Crystal record: SrInGaSnO6 (R3)

SrInGaSnO6 was derived from SrIn2SnO6 (R3) by replacing 50% of the In by Al in an ordered pattern, then replacing Al by Ga.

The geometry is from r2SCAN (our DFT code, 500 eV cutoff) under symmetry constraints. Single-point runs followed with G0W0@r2SCAN (VASP). Values from PBEsol (our DFT code) follow a separate relaxation.

Computing times, on virtual CPUs of a shared AMD EPYC server
Method | k-points | One run
r2SCAN (our DFT code) | 6×6×6 | 67 s on 1 CPU
PBEsol (our DFT code) | 6×6×6 | 38 s on 1 CPU
r2SCAN+D3(BJ)-ATM (our DFT code) | 6×6×6 | 38 s on 1 CPU
DD-PBE0 (our DFT code) | 3×3×3 | 39 s on 1 CPU
HSE06 (VASP) | 3×3×3 | not given
G0W0@r2SCAN (VASP) | 3×3×3 | not given
evGW0@r2SCAN (VASP) | 3×3×3 | not given
One run is the wall time to compute the 10-atom cell from scratch, at fixed geometry with those k-points, plus any analysis of its bands, orbitals and charges, which differs between methods. One run of DD-PBE0 (our DFT code) leaves out the run for its permittivity. Semilocal runs correct the energies, forces and stresses of HSE06 (VASP) for a coarse k-mesh, and a single run's time leaves them out.

The G0W0@r2SCAN gap is rough, as its basis and k-mesh aren't fully converged.

The crystal is trigonal (R3). Its primitive cell in fractional coordinates:
a, b, c = 5.837, 5.837, 5.837 Å; α, β, γ = 55.49°, 55.49°, 55.49°
O 0.1751 0.5602 0.8701
O 0.5602 0.8701 0.1751
O 0.8701 0.1751 0.5602
O 0.468 0.0621 0.6151
O 0.0621 0.6151 0.468
O 0.6151 0.468 0.0621
Sr 0.0063 0.0063 0.0063
Ga 0.7793 0.7793 0.7793
In 0.2701 0.2701 0.2701
Sn 0.4773 0.4773 0.4773

Property | Method and value
Band gap (eV) | r2SCAN gives 2.32, G0W0@r2SCAN gives 3.50, PBEsol gives 1.63
Formation energy (eV/atom) | r2SCAN gives −2.144, PBEsol gives −1.992
Volume per atom (Å³) | r2SCAN gives 12.59, PBEsol gives 12.59
Mean static permittivity | r2SCAN gives 12.6, PBEsol gives 13.5
Bulk modulus (GPa) | PBEsol gives 144
Harmonic-mean electron mass (m_e) | r2SCAN gives 0.245, PBEsol gives 0.218

In r2SCAN the gap is indirect; the valence edge is mainly O p. The self-consistent evGW0@r2SCAN in the program VASP gives a band gap of 3.64 eV.

At 0 K, r2SCAN finds no imaginary vibration at the zone centre.